Relaxed structures: Mg3Zn2O5

In Mg3Zn2O5, one O atom in 20 (site 3 of 3) was replaced by N, F or P. All runs used one cell of 40 atoms, in which the atoms and the lattice relaxed.

N substituting for O (site 3 of 3) in Mg3Zn2O5 (R-3m), 1 in 20, spin-polarized, relaxed in PBEsol:
{"group": "R3m", "cell": {"a": 6.0, "c": 36.663}, "sites": [["Mg", "3a", 0, 0, 0.1999], ["Mg", "3a", 0, 0, 0.8001], ["Mg", "3a", 0, 0, 0], ["Mg", "9b", 0.0006, 0.5003, 0.1997], ["Mg", "9b", 0.1668, 0.3337, 0.1335], ["Mg", "9b", 0.167, 0.3339, 0.3339], ["N", "3a", 0, 0, 0.298], ["O", "3a", 0, 0, 0.1012], ["O", "3a", 0, 0, 0.4994], ["O", "3a", 0, 0, 0.6995], ["O", "3a", 0, 0, 0.9005], ["O", "9b", 0.0008, 0.5004, 0.3009], ["O", "9b", 0.001, 0.5005, 0.5], ["O", "9b", 0.0011, 0.5005, 0.6995], ["O", "9b", 0.1668, 0.3336, 0.4343], ["O", "9b", 0.1685, 0.3371, 0.2314], ["Zn", "3a", 0, 0, 0.4003], ["Zn", "3a", 0, 0, 0.5995], ["Zn", "9b", 0.1669, 0.3337, 0.7337], ["Zn", "9b", 0.1696, 0.3392, 0.9336]]}

F substituting for O (site 3 of 3) in Mg3Zn2O5 (R-3m), 1 in 20, relaxed in PBEsol:
{"group": "R3m", "cell": {"a": 6.035, "c": 36.884}, "sites": [["F", "3a", 0, 0, 0.3074], ["Mg", "3a", 0, 0, 0.0001], ["Mg", "3a", 0, 0, 0.1995], ["Mg", "3a", 0, 0, 0.7997], ["Mg", "9b", 0.0003, 0.5001, 0.7998], ["Mg", "9b", 0.0019, 0.501, 0.1987], ["Mg", "9b", 0.1714, 0.3428, 0.3352], ["O", "3a", 0, 0, 0.1012], ["O", "3a", 0, 0, 0.4997], ["O", "3a", 0, 0, 0.6999], ["O", "3a", 0, 0, 0.897], ["O", "9b", 0.0001, 0.5001, 0.1011], ["O", "9b", 0.0002, 0.5001, 0.6992], ["O", "9b", 0.0011, 0.5006, 0.899], ["O", "9b", 0.1668, 0.3337, 0.6341], ["O", "9b", 0.1669, 0.3339, 0.833], ["Zn", "3a", 0, 0, 0.4003], ["Zn", "3a", 0, 0, 0.6001], ["Zn", "9b", 0.0139, 0.507, 0.5976], ["Zn", "9b", 0.1679, 0.3358, 0.7341]]}

P substituting for O (site 3 of 3) in Mg3Zn2O5 (R-3m), 1 in 20, relaxed in PBEsol:
{"group": "R3m", "cell": {"a": 6.066, "c": 37.349}, "sites": [["Mg", "3a", 0, 0, 0.1997], ["Mg", "3a", 0, 0, 0.8], ["Mg", "3a", 0, 0, 0.9996], ["Mg", "9b", 0.0073, 0.5036, 0.1977], ["Mg", "9b", 0.1667, 0.3334, 0.1334], ["Mg", "9b", 0.1746, 0.3492, 0.3381], ["O", "3a", 0, 0, 0.1025], ["O", "3a", 0, 0, 0.4976], ["O", "3a", 0, 0, 0.7019], ["O", "3a", 0, 0, 0.8984], ["O", "9b", 0.0019, 0.501, 0.4993], ["O", "9b", 0.0038, 0.5019, 0.3021], ["O", "9b", 0.0051, 0.5026, 0.7018], ["O", "9b", 0.167, 0.3341, 0.4345], ["O", "9b", 0.1722, 0.3445, 0.2289], ["P", "3a", 0, 0, 0.2962], ["Zn", "3a", 0, 0, 0.4011], ["Zn", "3a", 0, 0, 0.6004], ["Zn", "9b", 0.0179, 0.509, 0.5963], ["Zn", "9b", 0.1695, 0.3391, 0.7355]]}
